Tetragonal In4PN2Sb from first principles

This crystal was derived from In4PAs2Sb (P-4m2; itself made from In2PAs by substitution) by replacing As by N.

Method
Structure relaxed by r2SCAN in our DFT code. Relaxed separately: the hybrid HSE06 (our DFT code) and PBEsol (our DFT code).

Computing times, on virtual CPUs of a shared AMD EPYC server
Method | k-points | One run
r2SCAN (our DFT code) | 10×10×4 | 1.8 min on 1 CPU
PBEsol (our DFT code) | 10×10×4 | 68 s on 1 CPU
MS-B86bl (VASP) | 10×10×4 | not given
HSE06 (our DFT code) | 10×10×4 | 79 s on 8 CPUs
One run is the wall time to compute the 8-atom cell from scratch, at fixed geometry with those k-points, plus any analysis of its bands, orbitals and charges, which differs between methods.

The formation energy's elemental references include orthorhombic P. The hardness isn't simulated, but is estimated as 0.151 times the shear modulus, by Teter's empirical rule. In tests on known covalent crystals, that was typically within 20% of the measured hardness, and at times 50% off. It leaves out the hardening of real samples by alloying, dopants and other defects. HSE06 tends to make a metal's bands too wide and its moments too large, so a GGA is often nearer to measurement.

Structure
data_In4PN2Sb
_symmetry_space_group_name_H-M 'P-4m2'
_symmetry_Int_Tables_number 115
_cell_length_a 3.903
_cell_length_b 3.903
_cell_length_c 11.582
_cell_angle_alpha 90
_cell_angle_beta 90
_cell_angle_gamma 90
loop_
_atom_site_label
_atom_site_fract_x
_atom_site_fract_y
_atom_site_fract_z
P1 0 0 0
N1 0.5 0.5 0.2334
In1 0.5 0 0.3263
In2 0 0.5 0.1358
Sb1 0 0 0.5

Stability
At 0 K, r2SCAN finds no imaginary vibration at the zone centre. In r2SCAN it is unstable against its elements.

Properties
Property | r2SCAN | HSE06 | PBEsol
Formation energy (eV/atom) | 0.059 | 0.177 | 0.157
Volume per atom (Å³) | 22.05 | 21.88 | 21.79
Bulk modulus (GPa) | n/a | n/a | 78
Vickers hardness estimate (GPa) | n/a | n/a | 2.3

It has no band gap in r2SCAN. It has none in HSE06 either. The machine-learned potential PET-OMAD-S disagrees on the Vickers hardness estimate, giving 3.8 GPa.